Relaxed structures: GaAs

In GaAs, every Ga atom was replaced by Al or In. Each began in the structure of GaAs, and the atoms and the lattice relaxed within its symmetry.

AlAs (P63mc), held on the lattice of GaAs, relaxed in PBEsol (GPAW):
{"group": "P6_3mc", "cell": {"a": 4.011, "c": 6.608}, "sites": [["Al", "2b", "1/3", "2/3", 0.9999], ["As", "2b", "1/3", "2/3", 0.3741]]}
